Relaxed structures: Ta2W4CN5

One point defect at a time was put into Ta2W4CN5: C vacancy; N vacancy (site 5 of 5); W vacancy (site 1 of 4). The perfect cell has 48 atoms. Its lattice was held, and the atoms relaxed.

Ta2W4CN5 (P3m1), relaxed in r2SCAN+D3(BJ)-ATM+SOC:
{"group": "P3m1", "cell": {"a": 2.893, "c": 17.137}, "sites": [["C", "1a", 0, 0, 0.9997], ["N", "1a", 0, 0, 0.1639], ["N", "1a", 0, 0, 0.333], ["N", "1a", 0, 0, 0.5016], ["N", "1a", 0, 0, 0.6668], ["N", "1a", 0, 0, 0.8349], ["Ta", "1b", "1/3", "2/3", 0.2486], ["Ta", "1b", "1/3", "2/3", 0.4175], ["W", "1b", "1/3", "2/3", 0.0808], ["W", "1b", "1/3", "2/3", 0.5851], ["W", "1b", "1/3", "2/3", 0.7505], ["W", "1b", "1/3", "2/3", 0.9174]]}

A neutral C vacancy in Ta2W4CN5 (P3m1), 48-atom cell, relaxed in r2SCAN:
{"group": "P3m1", "cell": {"a": 5.798, "c": 17.163}, "sites": [["C", "3d", 0.5005, 0.0009, 0.001], ["N", "1a", 0, 0, 0.1632], ["N", "1a", 0, 0, 0.3299], ["N", "1a", 0, 0, 0.4963], ["N", "1a", 0, 0, 0.6668], ["N", "1a", 0, 0, 0.8372], ["N", "3d", 0.0003, 0.5001, 0.333], ["N", "3d", 0.0005, 0.5003, 0.6669], ["N", "3d", 0.5001, 0.0002, 0.4976], ["N", "3d", 0.5008, 0.0015, 0.8358], ["N", "3d", 0.5009, 0.0019, 0.1686], ["Ta", "1c", "2/3", "1/3", 0.5822], ["Ta", "1c", "2/3", "1/3", 0.7514], ["Ta", "3d", 0.1666, 0.3332, 0.7519], ["Ta", "3d", 0.1668, 0.3337, 0.5824], ["W", "1c", "2/3", "1/3", 0.0818], ["W", "1c", "2/3", "1/3", 0.2486], ["W", "1c", "2/3", "1/3", 0.4138], ["W", "1c", "2/3", "1/3", 0.9193], ["W", "3d", 0.1652, 0.3304, 0.9202], ["W", "3d", 0.1663, 0.3326, 0.0823], ["W", "3d", 0.1664, 0.3328, 0.2488], ["W", "3d", 0.1679, 0.3357, 0.4146]]}

A neutral C vacancy in Ta2W4CN5 (P3m1), 48-atom cell, relaxed in PBEsol:
{"group": "P3m1", "cell": {"a": 5.771, "c": 17.101}, "sites": [["C", "3d", 0.5004, 0.0008, 0.0009], ["N", "1a", 0, 0, 0.1626], ["N", "1a", 0, 0, 0.3301], ["N", "1a", 0, 0, 0.4966], ["N", "1a", 0, 0, 0.6669], ["N", "1a", 0, 0, 0.8376], ["N", "3d", 0.0005, 0.5002, 0.3329], ["N", "3d", 0.0006, 0.5003, 0.6671], ["N", "3d", 0.5, 0, 0.4979], ["N", "3d", 0.5004, 0.0009, 0.836], ["N", "3d", 0.5007, 0.0015, 0.1679], ["Ta", "1c", "2/3", "1/3", 0.5822], ["Ta", "1c", "2/3", "1/3", 0.7514], ["Ta", "3d", 0.1666, 0.3332, 0.7519], ["Ta", "3d", 0.1668, 0.3336, 0.5824], ["W", "1c", "2/3", "1/3", 0.0822], ["W", "1c", "2/3", "1/3", 0.2487], ["W", "1c", "2/3", "1/3", 0.414], ["W", "1c", "2/3", "1/3", 0.9191], ["W", "3d", 0.1654, 0.3307, 0.9199], ["W", "3d", 0.1664, 0.3327, 0.2486], ["W", "3d", 0.1665, 0.333, 0.0826], ["W", "3d", 0.1674, 0.3348, 0.4147]]}

A neutral N vacancy (site 5 of 5) in Ta2W4CN5 (P3m1), 48-atom cell, relaxed in r2SCAN:
{"group": "P3m1", "cell": {"a": 5.798, "c": 17.163}, "sites": [["C", "1a", 0, 0, 0.9999], ["C", "3d", 0.0002, 0.5001, 0.0021], ["N", "1a", 0, 0, 0.1677], ["N", "1a", 0, 0, 0.3331], ["N", "1a", 0, 0, 0.4969], ["N", "1a", 0, 0, 0.6652], ["N", "3d", 0.0001, 0.5, 0.4973], ["N", "3d", 0.0002, 0.5001, 0.8371], ["N", "3d", 0.0005, 0.5002, 0.1658], ["N", "3d", 0.5001, 0.0002, 0.6659], ["N", "3d", 0.5004, 0.0008, 0.3323], ["Ta", "1c", "2/3", "1/3", 0.582], ["Ta", "1c", "2/3", "1/3", 0.7514], ["Ta", "3d", 0.1654, 0.3309, 0.7514], ["Ta", "3d", 0.1665, 0.3331, 0.5823], ["W", "1c", "2/3", "1/3", 0.0829], ["W", "1c", "2/3", "1/3", 0.2496], ["W", "1c", "2/3", "1/3", 0.4145], ["W", "1c", "2/3", "1/3", 0.9193], ["W", "3d", 0.1669, 0.3339, 0.0826], ["W", "3d", 0.1673, 0.3346, 0.9196], ["W", "3d", 0.1674, 0.3349, 0.4146], ["W", "3d", 0.1676, 0.3353, 0.2495]]}

A neutral N vacancy (site 5 of 5) in Ta2W4CN5 (P3m1), 48-atom cell, relaxed in PBEsol:
{"group": "P3m1", "cell": {"a": 5.771, "c": 17.101}, "sites": [["C", "1a", 0, 0, 0.9996], ["C", "3d", 0.0005, 0.5002, 0.0018], ["N", "1a", 0, 0, 0.1671], ["N", "1a", 0, 0, 0.333], ["N", "1a", 0, 0, 0.4973], ["N", "1a", 0, 0, 0.6659], ["N", "3d", 0, 0.5, 0.6661], ["N", "3d", 0.0001, 0.5001, 0.4975], ["N", "3d", 0.0001, 0.5001, 0.837], ["N", "3d", 0.0005, 0.5003, 0.1656], ["N", "3d", 0.5002, 0.0004, 0.3326], ["Ta", "1c", "2/3", "1/3", 0.582], ["Ta", "1c", "2/3", "1/3", 0.7514], ["Ta", "3d", 0.1657, 0.3314, 0.7513], ["Ta", "3d", 0.1665, 0.3331, 0.5823], ["W", "1c", "2/3", "1/3", 0.0831], ["W", "1c", "2/3", "1/3", 0.2496], ["W", "1c", "2/3", "1/3", 0.4146], ["W", "1c", "2/3", "1/3", 0.9191], ["W", "3d", 0.1668, 0.3336, 0.0828], ["W", "3d", 0.1672, 0.3344, 0.9193], ["W", "3d", 0.1672, 0.3344, 0.4147], ["W", "3d", 0.1675, 0.335, 0.2495]]}

A neutral W vacancy (site 1 of 4) in Ta2W4CN5 (P3m1), 48-atom cell, relaxed in r2SCAN:
{"group": "P3m1", "cell": {"a": 5.798, "c": 17.163}, "sites": [["C", "1b", "1/3", "2/3", 0.0021], ["C", "3d", 0.3358, 0.1679, 0.9995], ["N", "1b", "1/3", "2/3", 0.1635], ["N", "1b", "1/3", "2/3", 0.3303], ["N", "1b", "1/3", "2/3", 0.4959], ["N", "1b", "1/3", "2/3", 0.6666], ["N", "1b", "1/3", "2/3", 0.8358], ["N", "3d", 0.3286, 0.1643, 0.332], ["N", "3d", 0.3329, 0.1665, 0.6669], ["N", "3d", 0.3342, 0.1671, 0.4971], ["N", "3d", 0.3347, 0.1673, 0.8369], ["N", "3d", 0.3394, 0.1697, 0.1704], ["Ta", "1a", 0, 0, 0.5822], ["Ta", "1a", 0, 0, 0.7528], ["Ta", "3d", 0.0003, 0.5001, 0.752], ["Ta", "3d", 0.5003, 0.0007, 0.5824], ["W", "1a", 0, 0, 0.2411], ["W", "1a", 0, 0, 0.4127], ["W", "1a", 0, 0, 0.9235], ["W", "3d", 0.5001, 0.0001, 0.0825], ["W", "3d", 0.5027, 0.0053, 0.9203], ["W", "3d", 0.503, 0.006, 0.4144], ["W", "3d", 0.5036, 0.0072, 0.2492]]}

A neutral W vacancy (site 1 of 4) in Ta2W4CN5 (P3m1), 48-atom cell, relaxed in PBEsol:
{"group": "P3m1", "cell": {"a": 5.771, "c": 17.101}, "sites": [["C", "1b", "1/3", "2/3", 0.0023], ["C", "3d", 0.3357, 0.1679, 0.9998], ["N", "1b", "1/3", "2/3", 0.163], ["N", "1b", "1/3", "2/3", 0.3304], ["N", "1b", "1/3", "2/3", 0.4964], ["N", "1b", "1/3", "2/3", 0.6667], ["N", "1b", "1/3", "2/3", 0.836], ["N", "3d", 0.3294, 0.1647, 0.3319], ["N", "3d", 0.3329, 0.1664, 0.667], ["N", "3d", 0.3343, 0.1672, 0.4972], ["N", "3d", 0.3345, 0.1672, 0.837], ["N", "3d", 0.3388, 0.1694, 0.1697], ["Ta", "1a", 0, 0, 0.582], ["Ta", "1a", 0, 0, 0.7527], ["Ta", "3d", 0.0002, 0.5001, 0.752], ["Ta", "3d", 0.5004, 0.0008, 0.5824], ["W", "1a", 0, 0, 0.2411], ["W", "1a", 0, 0, 0.4124], ["W", "1a", 0, 0, 0.9232], ["W", "3d", 0.5005, 0.001, 0.0829], ["W", "3d", 0.5022, 0.0044, 0.4145], ["W", "3d", 0.5025, 0.005, 0.9201], ["W", "3d", 0.5032, 0.0064, 0.2492]]}

A neutral W vacancy (site 1 of 4) in Ta2W4CN5 (P3m1), 48-atom cell, relaxed in r2SCAN+D3(BJ)-ATM+SOC:
{"group": "P3m1", "cell": {"a": 5.787, "c": 17.137}, "sites": [["C", "1b", "1/3", "2/3", 0.0021], ["C", "3d", 0.3355, 0.1677, 0.9996], ["N", "1b", "1/3", "2/3", 0.1636], ["N", "1b", "1/3", "2/3", 0.3302], ["N", "1b", "1/3", "2/3", 0.4963], ["N", "1b", "1/3", "2/3", 0.6667], ["N", "1b", "1/3", "2/3", 0.8358], ["N", "3d", 0.3301, 0.165, 0.3316], ["N", "3d", 0.3329, 0.1665, 0.667], ["N", "3d", 0.3337, 0.1668, 0.4971], ["N", "3d", 0.3346, 0.1673, 0.8369], ["N", "3d", 0.339, 0.1695, 0.1705], ["Ta", "1a", 0, 0, 0.5823], ["Ta", "1a", 0, 0, 0.7528], ["Ta", "3d", 0.0002, 0.5001, 0.752], ["Ta", "3d", 0.5002, 0.0005, 0.5824], ["W", "1a", 0, 0, 0.2417], ["W", "1a", 0, 0, 0.4128], ["W", "1a", 0, 0, 0.9233], ["W", "3d", 0.5003, 0.0006, 0.0825], ["W", "3d", 0.5022, 0.0044, 0.4145], ["W", "3d", 0.5026, 0.0052, 0.9203], ["W", "3d", 0.503, 0.006, 0.249]]}
